Monoclinic Cu2CrMnO4 from first principles

The starting structure is that of Li2MnFeO4 (C2/c), with Fe replaced by Cr, and Li replaced by Cu.

Method
VASP relaxed the atoms and the lattice in PBE+U, with PBE PAW potentials (O, Cr_pv, Mn_pv, Cu), a 520 eV cutoff, Gaussian smearing of 0.05 eV, U = 3.7 eV on Cr d, U = 3.9 eV on Mn d and 4×4×5 k-points along the computed cell's own vectors. r2SCAN was run once at that geometry, with no U, from the same starting spins. Its potential for Cr has the 3p shell in the core. The spins are collinear and spin–orbit coupling is left out, so no moment has an orbital part. An atom's moment is the part within a sphere round it, so the atoms' moments needn't add up to the cell's. In a test, such moments on V to Ni lay typically 0.2 to 0.4 μB from measured ordered moments. In a test, a search of spin orders like the one below ended with antiparallel spins for three in four known antiferromagnets, and with parallel ones for seven in eight ferromagnets.

Computing times, on virtual CPUs of a shared server
Method | k-points | Work | Runs | Total CPU time
PBE+U (VASP) | 4×4×5 | 1 cell of 16 atoms, relaxed | 9 | 2.5 h
r2SCAN (VASP) | 4×4×5 | 1 cell of 16 atoms, fixed geometry | 1 | 31 min
A total includes any relaxation, mostly from another method's geometry, and further runs for band edges, spin states, other properties or references, whose cells and meshes can differ.

The atoms moved far, or the cell changed much in shape, as it relaxed. So its bonds may not be those of the starting structure. In a metal, r2SCAN tends to overstate moments. The PBE+U formation energy is against the pure elements, each relaxed by the same method but with no U on Cr or Mn. It includes the fitted corrections of Wang et al. (2021) that the Materials Project uses: −0.687 eV for each O, −1.999 eV for each Cr and −1.668 eV for each Mn. In a test on known compounds, such values lay typically 0.05 eV per atom from measured enthalpies, and over 0.18 in one case of ten. It doesn't show whether the crystal is stable against other compounds.

Structure
The crystal is monoclinic (C2/c). Its 16-atom cell in extended XYZ format, in Å:
16
Lattice="4.8536 -3.7643 0.5419 4.8536 3.7643 0.5419 -4.2062 0 4.5905" pbc="T T T"
O 0.286 1.763 4.691
O -2.187 0.058 4.329
O 3.112 1.763 3.278
O 5.585 0.058 3.641
O -0.084 -0.058 2.034
O 2.389 -1.763 2.396
O 7.688 -0.058 1.345
O 5.215 -1.763 0.983
Cr -2.103 0 2.295
Cr 0 0 0
Mn 0.324 1.882 2.566
Mn 2.427 -1.882 0.271
Cu 2.427 1.882 0.271
Cu 2.751 0 2.837
Cu 0.324 -1.882 2.566
Cu 4.854 0 0.542

Spin moments in μB, in the same order of atoms:
PBE+U: −0.09 −0.09 −0.09 −0.09 −0.09 −0.09 −0.09 −0.09 3.02 3.02 4.50 4.50 −0.43 −0.03 −0.43 −0.03
r2SCAN: −0.05 −0.05 −0.05 −0.05 −0.05 −0.05 −0.05 −0.05 2.96 2.96 4.36 4.36 −0.45 0.01 −0.45 0.01

Results
Net spin moment of the 16-atom cell: PBE+U gives 14.00 μB, r2SCAN gives 14.01 μB
Formation energy: PBE+U gives −1.501 eV/atom
Volume: PBE+U gives 11.56 Å³ per atom

In PBE+U the state given has antiparallel spins that don't cancel, and no gap or one of under 0.1 eV. Its spins started with sizes of 4 μB on Cr, 5 μB on Mn and 1 μB on some of the Cu. The crystal was first relaxed from a start with parallel spins, and two other patterns of signs were then tried at that geometry. The lower lay 31 meV per atom of Cr, Cu or Mn below the first state, so it was relaxed in its turn and is the one given. The first had parallel spins, with a net moment of 17.04 μB for this cell. An order that wasn't tried may lie lower. The relaxation kept the symmetry of the atoms and their starting spins. Any distortions of under 0.02 Å were then averaged out.